Relaxed structures: Ti2CrCoPt2Al2

One point defect at a time was put into Ti2CrCoPt2Al2: Co-on-Ti antisite; Al-on-Cr antisite; Co-on-Pt antisite (site 1 of 2). The perfect cell has 32 atoms. Its lattice was held, and the atoms relaxed.

A neutral Co-on-Ti antisite in Ti2CrCoPt2Al2 (P-4m2), 32-atom cell, spin-polarized, relaxed in PBEsol:
32
Lattice="0 8.486 0 -8.486 0 0 4.243 4.243 6.0501" pbc="T T T"
Cr -4.243 4.27 0.013
Cr -4.243 8.459 0.013
Cr 0 0.09 0.062
Cr 0 4.153 0.062
Ti -4.243 2.122 1.487
Co 0 2.122 1.51
Al -6.375 4.22 1.53
Al -2.111 4.22 1.53
Ti -4.243 6.365 1.485
Ti 0 6.365 1.483
Al -6.375 8.509 1.53
Al -2.111 8.509 1.53
Co -2.035 2.122 2.959
Co 2.035 2.122 2.959
Pt -4.243 4.234 3.031
Pt 0 4.271 3.035
Co -6.347 6.365 3.011
Co -2.139 6.365 3.011
Pt -4.243 8.495 3.031
Pt 0 8.458 3.035
Al -4.243 6.365 4.529
Al 0 6.365 4.537
Al -4.243 10.608 4.52
Al 0 10.608 4.488
Ti -2.119 4.238 4.563
Ti 2.119 4.238 4.563
Ti -2.119 8.491 4.563
Ti 2.119 8.491 4.563
Pt -2.108 6.365 6.038
Pt 2.108 6.365 6.038
Pt -2.133 10.608 6.048
Pt 2.133 10.608 6.048

A neutral Co-on-Ti antisite in Ti2CrCoPt2Al2 (P-4m2), 32-atom cell, spin-polarized, relaxed in r2SCAN (doubtful):
32
Lattice="0 8.5534 0 -8.5534 0 0 4.2767 4.2767 6.1" pbc="T T T"
Cr 0 0.112 0.07
Cr 0 4.165 0.07
Ti -4.277 2.138 1.473
Ti -4.277 6.415 1.471
Al -6.36 4.263 1.566
Al -2.194 4.263 1.566
Ti 0 6.415 1.551
Al -6.36 8.567 1.566
Al -2.194 8.567 1.566
Co 0 2.138 1.665
Co -2.123 2.138 3.027
Co 2.123 2.138 3.027
Co -6.409 6.415 3.033
Co -2.144 6.415 3.033
Pt -4.277 4.264 3.071
Pt 0 4.365 3.059
Pt 0 8.465 3.059
Pt -4.277 8.566 3.071
Al -4.277 6.415 4.453
Al -4.277 10.692 4.516
Al 0 10.692 4.544
Ti -2.082 4.269 4.563
Ti 2.082 4.269 4.563
Al 0 6.415 4.604
Ti -2.082 8.561 4.563
Ti 2.082 8.561 4.563
Pt -2.17 6.415 6.057
Pt 2.17 6.415 6.057
Cr 0 8.572 6.097
Pt -2.185 10.692 6.091
Pt 2.185 10.692 6.091
Cr 0 12.812 6.097

A neutral Al-on-Cr antisite in Ti2CrCoPt2Al2 (P-4m2), 32-atom cell, spin-polarized, relaxed in PBEsol:
{"group": "I-4m2", "cell": {"a": 8.486, "c": 12.1}, "sites": [["Al", "2a", 0, 0, 0], ["Al", "8i", 0, 0.2473, 0.3748], ["Al", "8i", 0, 0.2574, 0.8701], ["Co", "8h", 0.2496, 0.2504, 0.75], ["Cr", "2b", 0, 0, 0.5], ["Cr", "4f", 0, 0.5, 0.0016], ["Pt", "2c", 0, 0.5, 0.25], ["Pt", "2d", 0, 0.5, 0.75], ["Pt", "4e", 0, 0, 0.2466], ["Pt", "8g", 0.2471, 0.2471, 0], ["Ti", "8i", 0, 0.2479, 0.623], ["Ti", "8i", 0, 0.2581, 0.127]]}

A neutral Al-on-Cr antisite in Ti2CrCoPt2Al2 (P-4m2), 32-atom cell, spin-polarized, relaxed in r2SCAN (doubtful):
{"group": "I-4m2", "cell": {"a": 8.553, "c": 12.2}, "sites": [["Al", "2b", 0, 0, 0.5], ["Al", "8i", 0, 0.2475, 0.8752], ["Al", "8i", 0, 0.2571, 0.3708], ["Co", "8h", 0.2496, 0.2504, 0.25], ["Cr", "2a", 0, 0, 0], ["Cr", "4f", 0, 0.5, 0.5013], ["Pt", "2c", 0, 0.5, 0.25], ["Pt", "2d", 0, 0.5, 0.75], ["Pt", "4e", 0, 0, 0.2531], ["Pt", "8g", 0.2471, 0.2471, 0.5], ["Ti", "8i", 0, 0.2483, 0.1227], ["Ti", "8i", 0, 0.2576, 0.6264]]}

A neutral Co-on-Pt antisite (site 1 of 2) in Ti2CrCoPt2Al2 (P-4m2), 32-atom cell, spin-polarized, relaxed in PBEsol (doubtful):
{"group": "I-4m2", "cell": {"a": 8.486, "c": 12.1}, "sites": [["Al", "8i", 0, 0.2445, 0.1233], ["Al", "8i", 0, 0.2518, 0.6268], ["Co", "2a", 0, 0, 0], ["Co", "2c", 0, 0.5, 0.25], ["Co", "2d", 0, 0.5, 0.75], ["Co", "4e", 0, 0, 0.2505], ["Cr", "8g", 0.2498, 0.2498, 0.5], ["Pt", "2b", 0, 0, 0.5], ["Pt", "4f", 0, 0.5, 0.5002], ["Pt", "8h", 0.2498, 0.2502, 0.75], ["Ti", "8i", 0, 0.2411, 0.8812], ["Ti", "8i", 0, 0.2504, 0.3767]]}

A neutral Co-on-Pt antisite (site 1 of 2) in Ti2CrCoPt2Al2 (P-4m2), 32-atom cell, spin-polarized, relaxed in r2SCAN (doubtful):
{"group": "I-4m2", "cell": {"a": 8.553, "c": 12.2}, "sites": [["Al", "8i", 0, 0.244, 0.124], ["Al", "8i", 0, 0.2512, 0.6276], ["Co", "2a", 0, 0, 0], ["Co", "2c", 0, 0.5, 0.25], ["Co", "2d", 0, 0.5, 0.75], ["Co", "4e", 0, 0, 0.2502], ["Cr", "8g", 0.2497, 0.2497, 0.5], ["Pt", "2b", 0, 0, 0.5], ["Pt", "4f", 0, 0.5, 0.5002], ["Pt", "8h", 0.2498, 0.2501, 0.75], ["Ti", "8i", 0, 0.2416, 0.8797], ["Ti", "8i", 0, 0.2501, 0.3755]]}
